Relaxed structures: ScIn3O6

In ScIn3O6, a fraction x of the In atoms was replaced by Al. Every composition used one cell of 20 atoms with 6 of these sites, and the atoms and the lattice relaxed.

ScAlIn2O6 (R3), relaxed in PBEsol (VASP):
{"group": "R3", "cell": {"a": 5.28, "c": 14.06}, "sites": [["Al", "3a", 0, 0, 0.8482], ["In", "3a", 0, 0, 0.359], ["In", "3a", 0, 0, 0.6359], ["O", "9b", 0, 0.2856, 0.757], ["O", "9b", 0.0426, 0.7058, 0.9136], ["Sc", "3a", 0, 0, 0.1451]]}
